Relaxed structures: InGa3PAs3

In InGa3PAs3, one Ga atom in 12 (next to 3 As and 1 P) was replaced by Be, Sn or Pb. All runs used one cell of 32 atoms, in which the atoms and the lattice relaxed.

InGa3PAs3 (P1), relaxed in r2SCAN:
32
Lattice="-6.7256 -6.0562 -0.009 -5.5109 2.0175 -6.9143 1.2148 -8.0762 -6.9083" pbc="T T T"
Ga -7.953 -10.097 -12.118
As -5.56 -6.056 -11.586
Ga -4.926 -8.075 -10.368
Ga -4.926 -4.038 -10.367
As -9.226 -10.095 -9.954
As -9.226 -6.058 -9.953
As -2.5 -8.077 -9.945
Ga -8.619 -8.077 -8.635
Ga -1.893 -6.059 -8.627
Ga -8.619 -4.04 -8.635
As -6.193 -12.115 -8.316
As -6.193 -8.077 -8.315
As -6.193 -4.04 -8.314
In -5.434 -10.097 -6.903
In -5.434 -6.059 -6.902
In -12.16 -4.041 -6.91
In -5.434 -2.022 -6.902
P -2.924 -10.095 -6.456
P -2.924 -6.057 -6.455
P -9.65 -4.039 -6.463
P -2.924 -2.02 -6.455
Ga -2.442 -8.077 -5.203
Ga -9.168 -6.058 -5.211
Ga -2.442 -4.04 -5.203
As -6.775 -10.092 -4.68
As -6.775 -6.054 -4.679
As -6.775 -2.017 -4.679
Ga -6.141 -8.074 -3.461
Ga -6.141 -4.036 -3.46
As -3.715 -4.038 -3.038
Ga -3.108 -2.02 -1.72
As -0.682 -2.02 -1.399

InGa3PAs3 (P1), relaxed in PBEsol:
32
Lattice="-6.7088 -6.0431 -0.0089 -5.4962 2.0122 -6.8954 1.2124 -8.0595 -6.8914" pbc="T T T"
Ga -7.935 -10.077 -12.09
As -5.545 -6.046 -11.558
Ga -4.911 -8.061 -10.342
Ga -4.911 -4.032 -10.341
As -9.199 -10.075 -9.928
As -2.491 -8.06 -9.921
As -9.199 -6.046 -9.927
Ga -8.599 -8.061 -8.611
Ga -1.891 -6.047 -8.603
Ga -8.599 -4.032 -8.61
As -6.177 -12.087 -8.293
As -6.177 -8.059 -8.291
As -6.177 -4.03 -8.29
In -5.416 -10.074 -6.885
In -5.416 -6.045 -6.883
In -12.125 -4.031 -6.89
In -5.416 -2.016 -6.882
P -2.917 -10.073 -6.44
P -2.917 -6.045 -6.438
P -9.625 -4.03 -6.445
P -2.917 -2.016 -6.437
Ga -2.439 -8.06 -5.194
Ga -9.147 -6.046 -5.2
Ga -2.439 -4.032 -5.192
As -6.758 -10.072 -4.67
As -6.758 -6.044 -4.669
As -6.758 -2.015 -4.668
Ga -6.124 -8.059 -3.453
Ga -6.123 -4.03 -3.452
As -3.703 -4.029 -3.031
Ga -3.103 -2.016 -1.713
As -0.68 -2.013 -1.394

InGa3PAs3 (P1), relaxed in r2SCAN+rVV10:
32
Lattice="-6.7014 -6.032 -0.0097 -5.4918 2.0094 -6.8892 1.2098 -8.0441 -6.8827" pbc="T T T"
Ga -7.926 -10.057 -12.074
As -5.542 -6.028 -11.543
Ga -4.909 -8.039 -10.331
Ga -4.909 -4.017 -10.33
As -9.194 -10.055 -9.918
As -2.492 -8.045 -9.909
As -9.194 -6.034 -9.918
Ga -8.589 -8.045 -8.605
Ga -1.888 -6.035 -8.596
Ga -8.59 -4.024 -8.604
As -6.173 -12.07 -8.287
As -6.173 -8.048 -8.286
As -6.173 -4.027 -8.285
In -5.414 -10.06 -6.877
In -5.414 -6.039 -6.876
In -12.115 -4.028 -6.885
In -5.414 -2.018 -6.876
P -2.912 -10.055 -6.432
P -2.912 -6.034 -6.431
P -9.614 -4.023 -6.439
P -2.912 -2.012 -6.431
Ga -2.435 -8.045 -5.184
Ga -9.136 -6.035 -5.192
Ga -2.435 -4.024 -5.183
As -6.752 -10.048 -4.663
As -6.752 -6.027 -4.662
As -6.752 -2.005 -4.661
Ga -6.118 -8.037 -3.449
Ga -6.118 -4.016 -3.449
As -3.702 -4.022 -3.028
Ga -3.098 -2.012 -1.714
As -0.681 -2.015 -1.395

Be substituting for Ga (next to 3 As and 1 P) in InGa3PAs3 (P1), 1 in 12, relaxed in r2SCAN:
32
Lattice="-6.6925 -6.0201 -0.0237 -5.5002 2.0069 -6.8975 1.1777 -8.0104 -6.8569" pbc="T T T"
Ga -7.981 -10.013 -12.023
As -5.576 -6.012 -11.532
Ga -4.879 -8.001 -10.312
Ga -4.876 -4.009 -10.323
As -9.201 -6.018 -9.932
As -9.174 -10.142 -9.835
As -2.483 -7.888 -9.807
Ga -8.619 -8.059 -8.634
Be -1.937 -6.005 -8.567
Ga -8.612 -4.006 -8.612
As -6.364 -12.03 -8.305
As -6.192 -8.019 -8.28
As -6.186 -4.021 -8.287
In -5.444 -10.067 -6.904
In -5.369 -6.016 -6.872
In -5.416 -2.006 -6.873
P -2.86 -6.012 -6.535
P -2.944 -10.028 -6.416
P -9.625 -4.002 -6.444
P -2.917 -1.999 -6.416
Ga -2.464 -7.983 -5.22
Ga -9.171 -6.009 -5.168
Ga -2.46 -4.048 -5.212
As -6.76 -10.039 -4.661
As -6.759 -6.007 -4.676
As -6.752 -2 -4.655
Ga -6.119 -8.015 -3.467
Ga -6.146 -4.007 -3.416
As -3.713 -4.003 -3.031
Ga -3.117 -1.965 -1.743
As -0.688 -2.004 -1.386
In -6.626 -5.964 -0.036

Be substituting for Ga (next to 3 As and 1 P) in InGa3PAs3 (P1), 1 in 12, relaxed in PBEsol:
32
Lattice="-6.6736 -6.0036 -0.0255 -5.486 2.0008 -6.8768 1.1726 -7.9886 -6.8354" pbc="T T T"
Ga -7.964 -9.986 -11.986
As -5.565 -5.997 -11.498
Ga -4.861 -7.98 -10.281
Ga -4.859 -4 -10.294
As -9.174 -6.003 -9.905
As -9.145 -10.127 -9.798
As -2.471 -7.855 -9.768
Ga -8.6 -8.039 -8.609
Ga -8.592 -3.995 -8.586
Be -1.939 -5.989 -8.539
As -6.364 -11.998 -8.281
As -6.176 -7.997 -8.253
As -6.17 -4.012 -8.262
In -5.429 -10.043 -6.885
In -5.349 -6.001 -6.851
In -5.397 -2.004 -6.853
P -2.847 -5.996 -6.527
P -2.94 -10.003 -6.397
P -9.601 -3.99 -6.425
P -2.909 -1.992 -6.395
Ga -2.463 -7.961 -5.211
Ga -9.151 -5.991 -5.154
Ga -2.458 -4.039 -5.201
As -6.742 -5.988 -4.666
As -6.743 -10.012 -4.649
As -6.734 -1.994 -4.642
Ga -6.101 -7.992 -3.459
Ga -6.13 -3.996 -3.403
As -3.702 -3.991 -3.024
Ga -3.11 -1.958 -1.738
As -0.686 -1.998 -1.378
In -6.605 -5.944 -0.038

Be substituting for Ga (next to 3 As and 1 P) in InGa3PAs3 (P1), 1 in 12, relaxed in r2SCAN+rVV10:
32
Lattice="-6.676 -5.9965 -0.0194 -5.4829 1.9997 -6.8705 1.1728 -7.9719 -6.8263" pbc="T T T"
Ga -7.961 -9.966 -11.967
As -5.563 -5.982 -11.484
Ga -4.864 -7.962 -10.267
Ga -4.86 -3.987 -10.28
As -9.176 -5.991 -9.89
As -9.151 -10.098 -9.789
As -2.477 -7.849 -9.763
Ga -8.598 -8.023 -8.595
Ga -8.588 -3.987 -8.575
Be -1.934 -5.975 -8.53
As -6.354 -11.978 -8.269
As -6.171 -4.004 -8.254
As -6.179 -7.984 -8.245
In -5.429 -10.023 -6.869
In -5.352 -5.989 -6.839
In -5.397 -1.997 -6.843
P -2.851 -5.984 -6.508
P -2.937 -9.983 -6.385
P -9.597 -3.985 -6.414
P -2.907 -1.988 -6.389
Ga -2.46 -7.947 -5.194
Ga -2.455 -4.029 -5.188
Ga -9.148 -5.983 -5.141
As -6.743 -5.98 -4.655
As -6.746 -9.995 -4.637
As -6.735 -1.991 -4.635
Ga -6.102 -7.978 -3.448
Ga -6.128 -3.988 -3.398
As -3.704 -3.986 -3.018
Ga -3.108 -1.956 -1.735
As -0.688 -1.996 -1.382
In -6.606 -5.939 -0.03

Be substituting for Ga (next to 3 As and 1 P) in InGa3PAs3 (P1), 1 in 12, relaxed in HSE06:
32
Lattice="-6.728 -5.9972 -0.0141 -5.5217 2.0017 -6.9019 1.2049 -7.9922 -6.88" pbc="T T T"
Ga -7.997 -9.985 -12.034
As -5.588 -5.995 -11.565
Ga -4.871 -7.98 -10.323
Ga -4.874 -4.004 -10.331
As -9.233 -6 -9.948
As -9.201 -10.119 -9.848
As -2.469 -7.863 -9.833
Ga -8.647 -8.035 -8.633
Be -1.919 -5.991 -8.573
Ga -8.641 -3.991 -8.61
As -6.383 -11.99 -8.331
As -6.212 -7.993 -8.302
As -6.208 -4.005 -8.304
In -5.45 -10.038 -6.902
In -5.375 -5.999 -6.87
In -12.176 -3.938 -6.915
In -5.428 -1.999 -6.867
P -2.868 -5.997 -6.561
P -2.951 -10.002 -6.436
P -9.676 -3.986 -6.449
P -2.93 -1.994 -6.431
Ga -2.465 -7.96 -5.23
Ga -9.211 -5.985 -5.16
Ga -2.463 -4.039 -5.221
As -6.788 -10.009 -4.676
As -6.788 -5.987 -4.693
As -6.785 -1.989 -4.665
Ga -6.135 -7.99 -3.462
Ga -6.166 -3.996 -3.407
As -3.726 -3.991 -3.041
Ga -3.128 -1.957 -1.734
As -0.692 -1.993 -1.398

Sn substituting for Ga (next to 3 As and 1 P) in InGa3PAs3 (P1), 1 in 12, relaxed in r2SCAN:
32
Lattice="-6.759 -6.1058 -0.0073 -5.5465 2.0452 -6.9863 1.2294 -8.1499 -6.9747" pbc="T T T"
Ga -7.983 -10.176 -12.291
As -5.578 -6.099 -11.699
Ga -4.992 -8.156 -10.489
Ga -4.992 -4.047 -10.485
As -9.304 -10.041 -10.146
As -2.545 -8.283 -10.136
As -9.279 -6.099 -10.033
Ga -8.662 -8.105 -8.704
Sn -1.908 -6.11 -8.722
Ga -8.668 -4.068 -8.725
As -6.062 -12.215 -8.363
As -6.217 -8.14 -8.396
As -6.223 -4.06 -8.397
In -5.501 -6.098 -6.964
In -12.207 -4.103 -6.96
In -5.47 -2.022 -6.981
In -5.432 -10.136 -6.942
P -2.914 -10.17 -6.515
P -9.691 -4.078 -6.533
P -2.949 -2.043 -6.529
P -3.003 -6.111 -6.368
Ga -9.202 -6.122 -5.306
Ga -2.444 -8.174 -5.2
Ga -2.458 -4.035 -5.215
As -6.81 -10.163 -4.729
As -6.814 -6.111 -4.714
As -6.821 -2.038 -4.742
Ga -6.167 -8.143 -3.489
Ga -6.147 -4.067 -3.531
As -3.726 -4.079 -3.055
Ga -3.125 -2.07 -1.724
As -0.685 -2.037 -1.418

Sn substituting for Ga (next to 3 As and 1 P) in InGa3PAs3 (P1), 1 in 12, relaxed in PBEsol:
32
Lattice="-6.746 -6.096 -0.0133 -5.5428 2.0427 -6.959 1.2222 -8.1385 -6.942" pbc="T T T"
Ga -7.978 -10.166 -12.243
As -5.579 -6.089 -11.651
Ga -4.993 -8.139 -10.444
Ga -4.994 -4.044 -10.439
As -9.296 -10.029 -10.099
As -2.55 -8.27 -10.084
As -9.269 -6.089 -9.999
Ga -8.654 -8.09 -8.668
Sn -1.901 -6.103 -8.687
Ga -8.663 -4.062 -8.693
As -6.216 -8.126 -8.357
As -6.224 -4.049 -8.357
As -6.052 -12.196 -8.325
In -5.462 -2.015 -6.954
In -5.425 -10.119 -6.914
In -5.492 -6.085 -6.943
In -12.188 -4.099 -6.938
P -2.919 -10.162 -6.483
P -9.683 -4.071 -6.51
P -2.954 -2.035 -6.497
P -3.002 -6.102 -6.354
Ga -9.187 -6.108 -5.292
Ga -2.443 -8.165 -5.191
Ga -2.456 -4.029 -5.205
As -6.8 -10.149 -4.712
As -6.803 -6.102 -4.7
As -6.812 -2.032 -4.726
Ga -6.155 -8.13 -3.482
Ga -6.137 -4.06 -3.527
As -3.722 -4.075 -3.047
Ga -3.122 -2.071 -1.714
As -0.687 -2.033 -1.41

Sn substituting for Ga (next to 3 As and 1 P) in InGa3PAs3 (P1), 1 in 12, relaxed in r2SCAN+rVV10:
32
Lattice="-6.731 -6.0709 -0.0131 -5.5262 2.0299 -6.9614 1.2277 -8.1137 -6.9593" pbc="T T T"
Ga -7.951 -10.134 -12.26
As -5.555 -6.073 -11.667
Ga -4.967 -8.119 -10.464
Ga -4.968 -4.033 -10.454
As -9.263 -9.994 -10.125
As -2.532 -8.251 -10.117
As -9.24 -6.076 -10.004
Ga -8.625 -8.073 -8.681
Sn -1.904 -6.089 -8.696
Ga -8.636 -4.053 -8.7
As -6.038 -12.151 -8.351
As -6.19 -8.099 -8.379
As -6.2 -4.042 -8.375
In -5.446 -2.014 -6.96
In -5.405 -10.085 -6.927
In -5.474 -6.068 -6.945
In -12.159 -4.082 -6.941
P -2.897 -10.122 -6.502
P -9.651 -4.06 -6.516
P -2.935 -2.04 -6.509
P -2.988 -6.082 -6.345
Ga -9.165 -6.094 -5.296
Ga -2.434 -8.137 -5.186
Ga -2.45 -4.018 -5.197
As -6.782 -10.109 -4.724
As -6.787 -6.079 -4.705
As -6.797 -2.027 -4.731
Ga -6.137 -8.1 -3.485
Ga -6.121 -4.045 -3.524
As -3.712 -4.058 -3.047
Ga -3.115 -2.061 -1.719
As -0.684 -2.024 -1.418

Sn substituting for Ga (next to 3 As and 1 P) in InGa3PAs3 (P1), 1 in 12, relaxed in HSE06:
32
Lattice="-6.7697 -6.1254 0.0023 -5.5375 2.0431 -6.9977 1.2293 -8.1628 -6.9937" pbc="T T T"
Ga -7.99 -10.196 -12.326
As -5.572 -6.118 -11.725
Ga -4.983 -8.179 -10.506
Ga -4.976 -4.063 -10.503
As -9.291 -10.078 -10.165
As -2.531 -8.289 -10.161
As -9.271 -6.119 -10.04
Ga -8.666 -8.135 -8.716
Sn -1.915 -6.12 -8.733
Ga -8.666 -4.084 -8.732
As -6.077 -12.245 -8.377
As -6.215 -8.165 -8.404
As -6.213 -4.079 -8.404
In -5.44 -10.168 -6.952
In -5.5 -6.12 -6.969
In -12.213 -4.123 -6.963
In -5.464 -2.036 -6.991
P -2.925 -10.177 -6.532
P -9.698 -4.095 -6.544
P -2.947 -2.055 -6.549
P -3.007 -6.121 -6.376
Ga -9.214 -6.145 -5.317
Ga -2.457 -8.184 -5.208
Ga -2.466 -4.044 -5.223
As -6.821 -2.051 -4.751
As -6.817 -10.193 -4.735
As -6.82 -6.133 -4.721
Ga -6.172 -8.167 -3.486
Ga -6.15 -4.084 -3.529
As -3.725 -4.087 -3.05
Ga -3.131 -2.068 -1.722
As -0.682 -2.044 -1.414

Pb substituting for Ga (next to 3 As and 1 P) in InGa3PAs3 (P1), 1 in 12, relaxed in r2SCAN:
32
Lattice="-6.7768 -6.1077 -0.0037 -5.5518 2.0396 -6.9973 1.2307 -8.1461 -6.9912" pbc="T T T"
Ga -8.007 -10.165 -12.339
As -5.581 -6.1 -11.717
Ga -5.006 -8.175 -10.518
Ga -4.997 -4.034 -10.515
As -9.34 -9.965 -10.237
As -9.297 -6.103 -10.028
Ga -8.676 -8.112 -8.729
Pb -1.926 -6.105 -8.743
Ga -8.676 -4.073 -8.734
As -5.997 -12.212 -8.365
As -6.227 -8.144 -8.414
As -6.224 -4.072 -8.415
In -5.523 -6.107 -6.954
In -12.218 -4.115 -6.961
In -5.483 -2.031 -6.991
In -5.423 -10.132 -6.948
P -2.955 -2.062 -6.562
P -2.904 -10.137 -6.536
P -9.702 -4.095 -6.541
P -3.06 -6.108 -6.277
Ga -9.228 -6.149 -5.324
Ga -2.452 -8.16 -5.178
Ga -2.474 -4.032 -5.206
As -6.852 -2.057 -4.755
As -6.839 -10.153 -4.748
As -6.847 -6.115 -4.708
Ga -6.182 -8.146 -3.486
Ga -6.138 -4.073 -3.526
As -3.803 -0.21 -3.233
As -3.719 -4.075 -3.046
Ga -3.132 -2.063 -1.733
As -0.688 -2.035 -1.418

Pb substituting for Ga (next to 3 As and 1 P) in InGa3PAs3 (P1), 1 in 12, relaxed in PBEsol:
32
Lattice="-6.7648 -6.0885 -0.007 -5.5457 2.0335 -6.9754 1.2283 -8.1242 -6.9694" pbc="T T T"
Ga -7.998 -10.144 -12.302
As -5.576 -6.082 -11.685
Ga -5.001 -8.147 -10.485
Ga -4.992 -4.026 -10.479
As -9.328 -9.94 -10.201
As -9.282 -6.087 -10.004
Ga -8.665 -8.089 -8.696
Pb -1.917 -6.089 -8.717
Ga -8.669 -4.062 -8.709
As -6.22 -8.121 -8.384
As -6.221 -4.058 -8.385
As -5.986 -12.177 -8.34
In -5.474 -2.023 -6.968
In -5.407 -10.102 -6.925
In -5.512 -6.088 -6.936
In -12.196 -4.105 -6.942
P -2.901 -10.114 -6.512
P -9.69 -4.083 -6.524
P -2.959 -2.053 -6.536
P -3.055 -6.091 -6.273
Ga -9.215 -6.127 -5.311
Ga -2.449 -8.14 -5.171
Ga -2.471 -4.019 -5.198
As -6.827 -10.125 -4.739
As -6.835 -6.097 -4.698
As -6.842 -2.048 -4.743
Ga -6.167 -8.123 -3.481
Ga -6.126 -4.059 -3.523
As -3.801 -0.204 -3.219
As -3.713 -4.062 -3.042
Ga -3.129 -2.057 -1.723
As -0.689 -2.029 -1.416

Pb substituting for Ga (next to 3 As and 1 P) in InGa3PAs3 (P1), 1 in 12, relaxed in r2SCAN+rVV10:
32
Lattice="-6.749 -6.083 -0.0039 -5.5294 2.0315 -6.9717 1.2257 -8.1135 -6.9656" pbc="T T T"
Ga -7.975 -10.126 -12.297
As -5.558 -6.075 -11.673
Ga -4.985 -8.141 -10.48
Ga -4.976 -4.017 -10.476
As -9.3 -9.924 -10.203
As -9.258 -6.079 -9.991
Ga -8.64 -8.081 -8.697
Pb -1.924 -6.081 -8.712
Ga -8.642 -4.057 -8.703
As -6.201 -8.111 -8.384
As -6.199 -4.055 -8.384
As -5.976 -12.163 -8.335
In -5.46 -2.022 -6.965
In -5.4 -10.091 -6.921
In -5.499 -6.082 -6.928
In -12.169 -4.099 -6.936
P -2.89 -10.095 -6.511
P -9.661 -4.079 -6.518
P -2.942 -2.054 -6.538
P -3.046 -6.083 -6.25
Ga -9.189 -6.124 -5.306
Ga -2.442 -8.13 -5.157
Ga -2.465 -4.013 -5.186
As -6.811 -10.112 -4.731
As -6.819 -6.091 -4.69
As -6.825 -2.049 -4.738
Ga -6.154 -8.114 -3.474
Ga -6.114 -4.056 -3.514
As -3.787 -0.21 -3.224
As -3.704 -4.058 -3.034
Ga -3.12 -2.053 -1.727
As -0.687 -2.027 -1.415

Pb substituting for Ga (next to 3 As and 1 P) in InGa3PAs3 (P1), 1 in 12, relaxed in HSE06:
32
Lattice="-6.7827 -6.1266 -0.0017 -5.5503 2.0412 -7.0069 1.2294 -8.1665 -7.0042" pbc="T T T"
Ga -8.015 -10.19 -12.364
As -5.578 -6.12 -11.74
Ga -5.006 -8.201 -10.537
Ga -4.991 -4.048 -10.532
As -9.333 -10.005 -10.248
As -9.296 -6.121 -10.038
Pb -1.93 -6.124 -8.751
Ga -8.681 -8.14 -8.744
Ga -8.677 -4.089 -8.74
As -6.008 -12.245 -8.375
As -6.226 -8.168 -8.422
As -6.219 -4.089 -8.421
In -5.43 -10.163 -6.963
In -5.525 -6.128 -6.962
In -12.226 -4.129 -6.974
In -5.486 -2.041 -7.003
P -2.96 -2.073 -6.577
P -2.914 -10.155 -6.549
P -9.712 -4.11 -6.549
P -3.065 -6.122 -6.286
Ga -9.237 -6.174 -5.335
Ga -2.457 -8.176 -5.186
Ga -2.478 -4.046 -5.216
As -6.842 -10.184 -4.759
As -6.852 -2.067 -4.767
As -6.851 -6.137 -4.717
Ga -6.187 -8.172 -3.491
Ga -6.146 -4.088 -3.53
As -3.796 -0.205 -3.234
As -3.721 -4.09 -3.045
Ga -3.137 -2.067 -1.736
As -0.687 -2.041 -1.415
